Relaxed structures: VW2Si6

Hydrostatic pressure was applied to VW2Si6. The atoms and the lattice relaxed at each pressure.

VW2Si6 (Immm), relaxed in rev-vdW-DF2 (CP2K):
{"group": "Immm", "cell": {"a": 3.208, "b": 7.848, "c": 9.599}, "sites": [["Si", "4g", 0, 0.3301, 0], ["Si", "8l", 0, 0.3374, 0.3367], ["V", "2a", 0, 0, 0], ["W", "4i", 0, 0, 0.3341]]}

VW2Si6 (Immm), at 4 GPa, relaxed in r2SCAN (VASP):
{"group": "Immm", "cell": {"a": 3.168, "b": 7.748, "c": 9.473}, "sites": [["Si", "4g", 0, 0.3296, 0], ["Si", "8l", 0, 0.3368, 0.3369], ["V", "2a", 0, 0, 0], ["W", "4i", 0, 0, 0.3338]]}

VW2Si6 (Immm), at 4 GPa, relaxed in PBEsol (VASP):
{"group": "Immm", "cell": {"a": 3.16, "b": 7.759, "c": 9.448}, "sites": [["Si", "4g", 0, 0.3294, 0], ["Si", "8l", 0, 0.3368, 0.3369], ["V", "2a", 0, 0, 0], ["W", "4i", 0, 0, 0.3338]]}

VW2Si6 (Immm), at 4 GPa, relaxed in rev-vdW-DF2 (CP2K):
{"group": "Immm", "cell": {"a": 3.185, "b": 7.805, "c": 9.532}, "sites": [["Si", "4g", 0, 0.3296, 0], ["Si", "8l", 0, 0.3372, 0.3369], ["V", "2a", 0, 0, 0], ["W", "4i", 0, 0, 0.3341]]}

VW2Si6 (Immm), at 8 GPa, relaxed in r2SCAN (VASP):
{"group": "Immm", "cell": {"a": 3.149, "b": 7.713, "c": 9.416}, "sites": [["Si", "4g", 0, 0.3293, 0], ["Si", "8l", 0, 0.3367, 0.3371], ["V", "2a", 0, 0, 0], ["W", "4i", 0, 0, 0.3338]]}

VW2Si6 (Immm), at 8 GPa, relaxed in PBEsol (VASP):
{"group": "Immm", "cell": {"a": 3.141, "b": 7.723, "c": 9.392}, "sites": [["Si", "4g", 0, 0.3291, 0], ["Si", "8l", 0, 0.3367, 0.3371], ["V", "2a", 0, 0, 0], ["W", "4i", 0, 0, 0.3338]]}

VW2Si6 (Immm), at 8 GPa, relaxed in rev-vdW-DF2 (CP2K):
{"group": "Immm", "cell": {"a": 3.165, "b": 7.764, "c": 9.47}, "sites": [["Si", "4g", 0, 0.3292, 0], ["Si", "8l", 0, 0.3371, 0.3371], ["V", "2a", 0, 0, 0], ["W", "4i", 0, 0, 0.334]]}

VW2Si6 (Immm), at 12 GPa, relaxed in r2SCAN (VASP):
{"group": "Immm", "cell": {"a": 3.132, "b": 7.681, "c": 9.363}, "sites": [["Si", "4g", 0, 0.329, 0], ["Si", "8l", 0, 0.3365, 0.3373], ["V", "2a", 0, 0, 0], ["W", "4i", 0, 0, 0.3338]]}

VW2Si6 (Immm), at 12 GPa, relaxed in PBEsol (VASP):
{"group": "Immm", "cell": {"a": 3.124, "b": 7.689, "c": 9.339}, "sites": [["Si", "4g", 0, 0.3288, 0], ["Si", "8l", 0, 0.3366, 0.3372], ["V", "2a", 0, 0, 0], ["W", "4i", 0, 0, 0.3338]]}

VW2Si6 (Immm), at 12 GPa, relaxed in rev-vdW-DF2 (CP2K):
{"group": "Immm", "cell": {"a": 3.146, "b": 7.727, "c": 9.412}, "sites": [["Si", "4g", 0, 0.3289, 0], ["Si", "8l", 0, 0.3369, 0.3373], ["V", "2a", 0, 0, 0], ["W", "4i", 0, 0, 0.334]]}

VW2Si6 (Immm), at 16 GPa, relaxed in r2SCAN (VASP):
{"group": "Immm", "cell": {"a": 3.115, "b": 7.65, "c": 9.313}, "sites": [["Si", "4g", 0, 0.3287, 0], ["Si", "8l", 0, 0.3364, 0.3374], ["V", "2a", 0, 0, 0], ["W", "4i", 0, 0, 0.3337]]}

VW2Si6 (Immm), at 16 GPa, relaxed in PBEsol (VASP):
{"group": "Immm", "cell": {"a": 3.108, "b": 7.658, "c": 9.29}, "sites": [["Si", "4g", 0, 0.3285, 0], ["Si", "8l", 0, 0.3365, 0.3373], ["V", "2a", 0, 0, 0], ["W", "4i", 0, 0, 0.3338]]}

VW2Si6 (Immm), at 16 GPa, relaxed in rev-vdW-DF2 (CP2K):
{"group": "Immm", "cell": {"a": 3.128, "b": 7.693, "c": 9.359}, "sites": [["Si", "4g", 0, 0.3285, 0], ["Si", "8l", 0, 0.3368, 0.3374], ["V", "2a", 0, 0, 0], ["W", "4i", 0, 0, 0.334]]}
